Relaxed structures: Ga2AlInN2As2

In Ga2AlInN2As2, every In atom was replaced by B or Sb. Each began in the structure of Ga2AlInN2As2, and the atoms and the lattice relaxed within its symmetry.

Ga2AlInN2As2 (P3m1), relaxed in PBE (Quantum ESPRESSO):
{"group": "P3m1", "cell": {"a": 3.67, "c": 12.616}, "sites": [["Al", "1a", 0, 0, 0.5255], ["As", "1b", "1/3", "2/3", 0.4413], ["As", "1b", "1/3", "2/3", 0.9149], ["Ga", "1b", "1/3", "2/3", 0.2446], ["Ga", "1b", "1/3", "2/3", 0.714], ["In", "1a", 0, 0, 0.0306], ["N", "1a", 0, 0, 0.2024], ["N", "1a", 0, 0, 0.6766]]}
